Relaxed structures: ZrCo2

A uniaxial stress strained ZrCo2 along [001]. Positive strain is tensile. The atoms and the rest of the lattice relaxed, so that the only stress is the imposed one.

ZrCo2 (Fd-3m), -1.6% uniaxial strain along [001], relaxed in r2SCAN (our DFT code):
{"group": "I4_1/amd", "origin": 2, "cell": {"a": 4.863, "c": 6.731}, "sites": [["Co", "8d", 0, 0, 0.5], ["Zr", "4a", 0, 0.25, 0.875]]}

ZrCo2 (Fd-3m), -1.6% uniaxial strain along [001], relaxed in PBEsol (our DFT code):
{"group": "I4_1/amd", "origin": 2, "cell": {"a": 4.836, "c": 6.694}, "sites": [["Co", "8d", 0, 0, 0.5], ["Zr", "4a", 0, 0.25, 0.875]]}

ZrCo2 (Fd-3m), -1.6% uniaxial strain along [001], relaxed in LDA (VASP):
{"group": "I4_1/amd", "origin": 2, "cell": {"a": 4.793, "c": 6.633}, "sites": [["Co", "8d", 0, 0, 0.5], ["Zr", "4a", 0, 0.25, 0.875]]}

ZrCo2 (Fd-3m), -1.6% uniaxial strain along [001], relaxed in TM (VASP):
{"group": "I4_1/amd", "origin": 2, "cell": {"a": 4.854, "c": 6.719}, "sites": [["Co", "8d", 0, 0, 0.5], ["Zr", "4a", 0, 0.25, 0.875]]}

ZrCo2 (Fd-3m), -1.6% uniaxial strain along [001], relaxed in MS2 (VASP):
{"group": "I4_1/amd", "origin": 2, "cell": {"a": 4.844, "c": 6.704}, "sites": [["Co", "8d", 0, 0, 0.5], ["Zr", "4a", 0, 0.25, 0.875]]}

ZrCo2 (Fd-3m), -0.8% uniaxial strain along [001], relaxed in r2SCAN (our DFT code):
{"group": "I4_1/amd", "origin": 2, "cell": {"a": 4.85, "c": 6.786}, "sites": [["Co", "8d", 0, 0, 0.5], ["Zr", "4a", 0, 0.25, 0.875]]}

ZrCo2 (Fd-3m), -0.8% uniaxial strain along [001], relaxed in PBEsol (our DFT code):
{"group": "I4_1/amd", "origin": 2, "cell": {"a": 4.823, "c": 6.748}, "sites": [["Co", "8d", 0, 0, 0.5], ["Zr", "4a", 0, 0.25, 0.875]]}

ZrCo2 (Fd-3m), -0.8% uniaxial strain along [001], relaxed in LDA (VASP):
{"group": "I4_1/amd", "origin": 2, "cell": {"a": 4.78, "c": 6.687}, "sites": [["Co", "8d", 0, 0, 0.5], ["Zr", "4a", 0, 0.25, 0.875]]}

ZrCo2 (Fd-3m), -0.8% uniaxial strain along [001], relaxed in TM (VASP):
{"group": "I4_1/amd", "origin": 2, "cell": {"a": 4.841, "c": 6.774}, "sites": [["Co", "8d", 0, 0, 0.5], ["Zr", "4a", 0, 0.25, 0.875]]}

ZrCo2 (Fd-3m), -0.8% uniaxial strain along [001], relaxed in MS2 (VASP):
{"group": "I4_1/amd", "origin": 2, "cell": {"a": 4.83, "c": 6.759}, "sites": [["Co", "8d", 0, 0, 0.5], ["Zr", "4a", 0, 0.25, 0.875]]}

ZrCo2 (Fd-3m), +0.8% uniaxial strain along [001], relaxed in r2SCAN (our DFT code):
{"group": "I4_1/amd", "origin": 2, "cell": {"a": 4.824, "c": 6.895}, "sites": [["Co", "8d", 0, 0, 0.5], ["Zr", "4a", 0, 0.25, 0.875]]}

ZrCo2 (Fd-3m), +0.8% uniaxial strain along [001], relaxed in PBEsol (our DFT code):
{"group": "I4_1/amd", "origin": 2, "cell": {"a": 4.798, "c": 6.857}, "sites": [["Co", "8d", 0, 0, 0.5], ["Zr", "4a", 0, 0.25, 0.875]]}

ZrCo2 (Fd-3m), +0.8% uniaxial strain along [001], relaxed in LDA (VASP):
{"group": "I4_1/amd", "origin": 2, "cell": {"a": 4.754, "c": 6.795}, "sites": [["Co", "8d", 0, 0, 0.5], ["Zr", "4a", 0, 0.25, 0.875]]}

ZrCo2 (Fd-3m), +0.8% uniaxial strain along [001], relaxed in TM (VASP):
{"group": "I4_1/amd", "origin": 2, "cell": {"a": 4.816, "c": 6.883}, "sites": [["Co", "8d", 0, 0, 0.5], ["Zr", "4a", 0, 0.25, 0.875]]}

ZrCo2 (Fd-3m), +0.8% uniaxial strain along [001], relaxed in MS2 (VASP):
{"group": "I4_1/amd", "origin": 2, "cell": {"a": 4.805, "c": 6.868}, "sites": [["Co", "8d", 0, 0, 0.5], ["Zr", "4a", 0, 0.25, 0.875]]}

ZrCo2 (Fd-3m), +1.6% uniaxial strain along [001], relaxed in r2SCAN (our DFT code):
{"group": "I4_1/amd", "origin": 2, "cell": {"a": 4.813, "c": 6.95}, "sites": [["Co", "8d", 0, 0, 0.5], ["Zr", "4a", 0, 0.25, 0.875]]}

ZrCo2 (Fd-3m), +1.6% uniaxial strain along [001], relaxed in PBEsol (our DFT code):
{"group": "I4_1/amd", "origin": 2, "cell": {"a": 4.786, "c": 6.911}, "sites": [["Co", "8d", 0, 0, 0.5], ["Zr", "4a", 0, 0.25, 0.875]]}

ZrCo2 (Fd-3m), +1.6% uniaxial strain along [001], relaxed in LDA (VASP):
{"group": "I4_1/amd", "origin": 2, "cell": {"a": 4.742, "c": 6.849}, "sites": [["Co", "8d", 0, 0, 0.5], ["Zr", "4a", 0, 0.25, 0.875]]}

ZrCo2 (Fd-3m), +1.6% uniaxial strain along [001], relaxed in TM (VASP):
{"group": "I4_1/amd", "origin": 2, "cell": {"a": 4.804, "c": 6.938}, "sites": [["Co", "8d", 0, 0, 0.5], ["Zr", "4a", 0, 0.25, 0.875]]}

ZrCo2 (Fd-3m), +1.6% uniaxial strain along [001], relaxed in MS2 (VASP):
{"group": "I4_1/amd", "origin": 2, "cell": {"a": 4.794, "c": 6.922}, "sites": [["Co", "8d", 0, 0, 0.5], ["Zr", "4a", 0, 0.25, 0.875]]}

ZrCo2 (Fd-3m), +1.6% uniaxial strain along [001], other dimensions held, relaxed in r2SCAN (our DFT code):
{"group": "I4_1/amd", "origin": 2, "cell": {"a": 4.837, "c": 6.95}, "sites": [["Co", "8d", 0, 0, 0.5], ["Zr", "4a", 0, 0.25, 0.875]]}

ZrCo2 (Fd-3m), +1.6% uniaxial strain along [001], other dimensions held, relaxed in PBEsol (our DFT code):
{"group": "I4_1/amd", "origin": 2, "cell": {"a": 4.81, "c": 6.911}, "sites": [["Co", "8d", 0, 0, 0.5], ["Zr", "4a", 0, 0.25, 0.875]]}

ZrCo2 (Fd-3m), +1.6% uniaxial strain along [001], other dimensions held, relaxed in LDA (VASP):
{"group": "I4_1/amd", "origin": 2, "cell": {"a": 4.767, "c": 6.849}, "sites": [["Co", "8d", 0, 0, 0.5], ["Zr", "4a", 0, 0.25, 0.875]]}

ZrCo2 (Fd-3m), +1.6% uniaxial strain along [001], other dimensions held, relaxed in TM (VASP):
{"group": "I4_1/amd", "origin": 2, "cell": {"a": 4.828, "c": 6.938}, "sites": [["Co", "8d", 0, 0, 0.5], ["Zr", "4a", 0, 0.25, 0.875]]}

ZrCo2 (Fd-3m), +1.6% uniaxial strain along [001], other dimensions held, relaxed in MS2 (VASP):
{"group": "I4_1/amd", "origin": 2, "cell": {"a": 4.818, "c": 6.922}, "sites": [["Co", "8d", 0, 0, 0.5], ["Zr", "4a", 0, 0.25, 0.875]]}
